Relaxed structures: Ta2PdS6

In Ta2PdS6, a fraction x of the Ta atoms was replaced by Nb. Every composition used one cell of 9 atoms with 2 of these sites, and the atoms and the lattice relaxed.

TaNbPdS6 (Cm), relaxed in r2SCAN+D3(BJ):
{"group": "Cm", "cell": {"a": 11.816, "b": 3.277, "c": 9.953, "beta": 115.52}, "sites": [["Nb", "2a", 0.315, 0, 0.7071], ["Pd", "2a", 0.4994, 0.5, 0.9993], ["S", "2a", 0.0123, 0, 0.2411], ["S", "2a", 0.1597, 0.5, 0.5402], ["S", "2a", 0.2176, 0, 0.127], ["S", "2a", 0.2817, 0.5, 0.8735], ["S", "2a", 0.3406, 0, 0.4588], ["S", "2a", 0.4885, 0.5, 0.7592], ["Ta", "2a", 0.1852, 0.5, 0.294]]}

TaNbPdS6 (Cm), relaxed in rVV10:
{"group": "Cm", "cell": {"a": 11.927, "b": 3.311, "c": 10.101, "beta": 115.5}, "sites": [["Nb", "2a", 0.185, 0.5, 0.2926], ["Pd", "2a", 0.0006, 0, 0.0007], ["S", "2a", 0.011, 0, 0.241], ["S", "2a", 0.1583, 0.5, 0.5408], ["S", "2a", 0.2202, 0, 0.1276], ["S", "2a", 0.2805, 0.5, 0.8721], ["S", "2a", 0.3414, 0, 0.4601], ["S", "2a", 0.4882, 0.5, 0.7587], ["Ta", "2a", 0.3147, 0, 0.7063]]}

TaNbPdS6 (Cm), relaxed in HSE06+D3(BJ):
{"group": "Cm", "cell": {"a": 11.314, "b": 3.247, "c": 9.714, "beta": 114.17}, "sites": [["Nb", "2a", 0.3132, 0, 0.7074], ["Pd", "2a", 0.4994, 0.5, 0.9992], ["S", "2a", 0.0092, 0, 0.2433], ["S", "2a", 0.1561, 0.5, 0.541], ["S", "2a", 0.2225, 0, 0.1242], ["S", "2a", 0.2767, 0.5, 0.8754], ["S", "2a", 0.3448, 0, 0.4592], ["S", "2a", 0.491, 0.5, 0.7565], ["Ta", "2a", 0.1871, 0.5, 0.2938]]}

Nb2PdS6 (C2/m), relaxed in HSE06+D3(BJ):
{"group": "C2/m", "cell": {"a": 11.301, "b": 3.242, "c": 9.7, "beta": 114.24}, "sites": [["Nb", "4i", 0.1868, 0.5, 0.2924], ["Pd", "2a", 0, 0, 0], ["S", "4i", 0.0087, 0, 0.2434], ["S", "4i", 0.1557, 0.5, 0.5406], ["S", "4i", 0.2232, 0, 0.1239]]}
